Crystal record: SnGe7Se4Te4 (Pm)

The starting structure is that of GeTe (Pnma), with 1/8 of the Ge replaced by Sn and 1/2 of the Te replaced by Se in one ordered arrangement.

r2SCAN+rVV10: meta-GGA DFT (VASP), gave the structure
HSE06: hybrid DFT (VASP), at the r2SCAN+rVV10 geometry
rev-vdW-DF2: plane-wave DFT (VASP), relaxed for itself

Computing times, on virtual CPUs of a shared Intel Xeon server
Method | k-points | One run
r2SCAN+rVV10 (VASP) | 4×8×3 | 8.5 min on 16 CPUs
rev-vdW-DF2 (VASP) | 4×8×3 | 3.7 min on 12 CPUs
HSE06 (VASP) | 2×4×2 | 28 min on 16 CPUs
One run is the wall time to compute the 16-atom cell from scratch, at fixed geometry with those k-points, plus any analysis of its bands, orbitals and charges, which differs between methods.

Spin-orbit coupling is left out of the properties listed below, though the crystal holds Te.

Monoclinic, Pm (No. 6), with a = 9.180 Å, b = 4.017 Å, c = 12.395 Å, β = 111.7°
Ge 1a (0.124, 0, 0.6274), 1a (0.013, 0, 0.1360), 1b (0.900, 1/2, 0.3684), 1b (0.986, 1/2, 0.8787), 1a (0.513, 0, 0.1205), 1b (0.369, 1/2, 0.3770), 1b (0.488, 1/2, 0.8673)
Se 1b (0.841, 1/2, 0.1515), 1b (0.316, 1/2, 0.6498), 1a (0.659, 0, 0.8509), 1a (0.179, 0, 0.3544)
Sn 1a (0.590, 0, 0.6146)
Te 1a (0.183, 0, 0.8617), 1a (0.688, 0, 0.3534), 1b (0.321, 1/2, 0.1445), 1b (0.832, 1/2, 0.6440)

Property | r2SCAN+rVV10 | HSE06 | rev-vdW-DF2
Band gap (eV) | 0.60 | 0.86 | 0.29
Formation energy (eV/atom) | −0.121 | n/a | −0.165
Volume per atom (Å³) | 26.53 | n/a | 26.31
Harmonic-mean electron mass (m_e) | 0.245 | n/a | n/a
Harmonic-mean hole mass (m_e) | 0.39 | n/a | n/a

In r2SCAN+rVV10 the valence edge is mainly Te p and Se p; the conduction edge is mainly Ge p.